CsKRb2Mg4Bi4 (I4mm)

This crystal was modelled from CsRbMg2Sb2 (P4mm) by replacing 50% of the Cs by K in an ordered pattern, then replacing Sb by Bi.

Method
Structure relaxed by r2SCAN in our DFT code. Relaxed separately: the hybrid HSE06 (our DFT code) and PBEsol (our DFT code).

Computing times, on virtual CPUs of a shared AMD EPYC server
Method | k-points | One run
r2SCAN (our DFT code) | 4×4×4 | 76 s on 1 CPU
PBEsol (our DFT code) | 4×4×4 | 43 s on 1 CPU
r2SCAN+D3(BJ)-ATM+SOC (our DFT code) | 4×4×4 | 81 s on 2 CPUs
RS-DDH (our DFT code) | 2×2×2 | 56 s on 1 CPU
HSE06 (our DFT code) | 3×3×3 | 77 s on 2 CPUs
One run is the wall time to compute the 12-atom cell from scratch, at fixed geometry with those k-points, plus any analysis of its bands, orbitals and charges, which differs between methods. One run of RS-DDH (our DFT code) leaves out the run for its permittivity. Semilocal runs correct the energies, forces and stresses of HSE06 (our DFT code) for a coarse k-mesh, and a single run's time leaves them out.

Spin-orbit coupling is left out of the properties listed below, though the crystal holds Bi. The HSE06 k-mesh is coarse, which can put its gap about 0.05 eV off.

Structure
The crystal is tetragonal (I4mm). Its primitive cell in extended XYZ format, in Å:
12
Lattice="-4.9705 4.9705 0 -4.9705 -4.9705 0 4.9705 0 8.8087" pbc="T T T"
Mg 2.464 0 5.716
Mg -2.464 0 5.716
Mg 0 2.464 5.716
Mg 0 -2.464 5.716
Rb -2.485 -2.485 2.637
Rb -2.485 2.485 2.637
Bi 0 0 3.975
Bi -4.97 0 4.087
Bi -2.485 -2.485 7.408
Bi -2.485 2.485 7.408
K -4.97 0 8.601
Cs -4.97 0 0.13

Stability
At 0 K, r2SCAN finds no imaginary vibration at the zone centre.

Properties
Property | Method and value
Band gap (eV) | r2SCAN gives 0.87, HSE06 gives 0.90, PBEsol gives 0.42
Formation energy (eV/atom) | r2SCAN gives −0.620, HSE06 gives −0.575, PBEsol gives −0.501
Volume per atom (Å³) | r2SCAN gives 36.27, HSE06 gives 36.35, PBEsol gives 35.29
Bulk modulus (GPa) | HSE06 gives 18, PBEsol gives 19
Harmonic-mean electron mass (m_e) | r2SCAN gives 0.101, HSE06 gives 0.093, PBEsol gives 0.063
Harmonic-mean hole mass (m_e) | r2SCAN gives 0.46, HSE06 gives 0.43, PBEsol gives 0.41

In r2SCAN the gap is indirect; the valence edge is mainly Bi p. Local-orbital PBEsol in the program CP2K has no result, as it failed a test of convergence.